Relaxed structures: In4AlGaAs4Sb2

In In4AlGaAs4Sb2, every As atom was replaced by N or P. Each began in the structure of In4AlGaAs4Sb2, and the atoms and the lattice relaxed within its symmetry.

In4AlGaAs4Sb2 (P1), relaxed in PBEsol:
12
Lattice="-2.5845 4.2919 5.5194 2.5848 4.2928 -5.5198 -7.1367 2.1459 -0.0138" pbc="T T T"
As 2.496 4.299 -5.4
In -1.147 4.288 -2.297
Sb -3.936 4.292 -1.973
In -4.625 6.434 -0.352
In -4.623 2.15 -0.349
As -0.088 4.286 0.121
Ga -0.72 2.146 1.289
Al -0.718 6.439 1.265
As -3.114 2.144 1.818
As -3.109 6.439 1.809
In -3.73 4.297 3.218
Sb -6.522 4.292 3.554

In4AlGaN4Sb2 (P1), relaxed in PBEsol:
12
Lattice="-2.1846 3.3067 4.9524 2.1835 3.3092 -4.9547 -6.5273 1.6551 -0.2492" pbc="T T T"
Sb -3.607 3.316 -2.129
In -0.73 3.307 -2.12
N -0.259 3.342 -0.031
N -0.252 6.586 -0.031
In -4.494 1.647 0.226
In -4.491 4.96 0.272
Ga -0.858 1.659 0.771
Al -0.856 4.963 0.758
N -2.612 1.653 1.525
N -2.538 4.965 1.538
Sb -5.789 3.294 2.813
In -2.904 3.313 2.829

In4AlGaP4Sb2 (P1), relaxed in PBEsol:
12
Lattice="-2.5133 4.1811 5.3881 2.5137 4.1817 -5.3883 -6.9625 2.0904 -0.0238" pbc="T T T"
P 2.412 4.189 -5.275
In -1.063 4.178 -2.25
Sb -3.843 4.184 -1.944
In -4.534 2.095 -0.283
In -4.54 6.267 -0.28
P -0.103 4.174 0.116
Ga -0.735 2.09 1.207
Al -0.732 6.273 1.181
P -3.02 2.089 1.775
P -3.017 6.273 1.767
In -3.574 4.185 3.133
Sb -6.357 4.177 3.452

In4AlGaP4Sb2 (P1), held on the lattice of In4AlGaAs4Sb2, relaxed in r2SCAN:
12
Lattice="-2.5925 4.3086 5.5369 2.5925 4.3083 -5.5366 -7.1617 2.1542 -0.0152" pbc="T T T"
P 2.491 4.306 -5.426
In -1.097 4.305 -2.314
Sb -3.954 4.31 -1.978
In -4.662 2.158 -0.3
In -4.664 6.459 -0.296
P -0.102 4.311 0.114
Al -0.759 6.464 1.231
Ga -0.761 2.153 1.255
P -3.108 2.152 1.823
P -3.099 6.465 1.818
In -3.684 4.312 3.216
Sb -6.543 4.307 3.565

In4AlGaP4Sb2 (P1), held on the lattice of In4AlGaAs4Sb2, relaxed in PBEsol:
12
Lattice="-2.5851 4.292 5.5205 2.585 4.2909 -5.5197 -7.1387 2.1458 -0.0139" pbc="T T T"
P 2.485 4.293 -5.41
In -1.09 4.288 -2.306
Sb -3.938 4.293 -1.971
In -4.648 2.149 -0.292
In -4.651 6.434 -0.29
P -0.099 4.29 0.112
Ga -0.759 2.145 1.247
Al -0.757 6.438 1.222
P -3.101 2.144 1.819
P -3.096 6.439 1.814
In -3.671 4.295 3.209
Sb -6.522 4.291 3.555
